Relaxed structures: Hf3ZrO8

One point defect at a time was put into Hf3ZrO8: Hf vacancy (site 1 of 2); Hf vacancy (site 2 of 2). The perfect cell has 24 atoms. Its lattice was held, and the atoms relaxed.

Hf3ZrO8 (P-42m), relaxed in r2SCAN (VASP):
{"group": "P-42m", "cell": {"a": 5.051, "c": 5.187}, "sites": [["Hf", "1d", 0.5, 0.5, 0], ["Hf", "2f", 0, 0.5, 0.5], ["O", "4n", 0.2472, 0.2472, 0.3041], ["O", "4n", 0.2535, 0.2535, 0.8015], ["Zr", "1a", 0, 0, 0]]}

A neutral Hf vacancy (site 1 of 2) in Hf3ZrO8 (P-42m), 24-atom cell, spin-polarized, relaxed in r2SCAN (VASP):
{"group": "F222", "cell": {"a": 10.102, "b": 10.102, "c": 10.373}, "sites": [["Hf", "4d", 0.25, 0.25, 0.75], ["Hf", "8f", 0, 0.2468, 0], ["Hf", "8g", 0, 0, 0.2387], ["O", "16k", 0.106, 0.1078, 0.6106], ["O", "16k", 0.1064, 0.1072, 0.1037], ["O", "16k", 0.1297, 0.1329, 0.3679], ["O", "16k", 0.1364, 0.1374, 0.8615], ["Zr", "8e", 0.2475, 0, 0]]}

A neutral Hf vacancy (site 1 of 2) in Hf3ZrO8 (P-42m), 24-atom cell, spin-polarized, relaxed in PBEsol (VASP):
{"group": "F222", "cell": {"a": 10.072, "b": 10.072, "c": 10.285}, "sites": [["Hf", "4d", 0.25, 0.25, 0.75], ["Hf", "8f", 0, 0.2479, 0], ["Hf", "8g", 0, 0, 0.2417], ["O", "16k", 0.108, 0.1077, 0.1077], ["O", "16k", 0.1096, 0.1096, 0.6167], ["O", "16k", 0.1275, 0.1318, 0.3739], ["O", "16k", 0.136, 0.1386, 0.8661], ["Zr", "8e", 0.2489, 0, 0]]}

A neutral Hf vacancy (site 2 of 2) in Hf3ZrO8 (P-42m), 24-atom cell, spin-polarized, relaxed in r2SCAN (VASP):
{"group": "I-4m2", "cell": {"a": 7.144, "c": 10.373}, "sites": [["Hf", "2b", 0, 0, 0.5], ["Hf", "8h", 0.2475, 0.2525, 0.25], ["O", "8i", 0, 0.2238, 0.3861], ["O", "8i", 0, 0.2339, 0.8784], ["O", "8i", 0, 0.2856, 0.1471], ["O", "8i", 0, 0.2857, 0.6396], ["Zr", "4f", 0, 0.5, 0.0113]]}

A neutral Hf vacancy (site 2 of 2) in Hf3ZrO8 (P-42m), 24-atom cell, spin-polarized, relaxed in PBEsol (VASP):
{"group": "I-4m2", "cell": {"a": 7.122, "c": 10.285}, "sites": [["Hf", "2d", 0, 0.5, 0.75], ["Hf", "8g", 0.2487, 0.2487, 0.5], ["O", "8i", 0, 0.2167, 0.3932], ["O", "8i", 0, 0.22, 0.8841], ["O", "8i", 0, 0.2615, 0.1236], ["O", "8i", 0, 0.276, 0.6325], ["Zr", "4e", 0, 0, 0.2587]]}
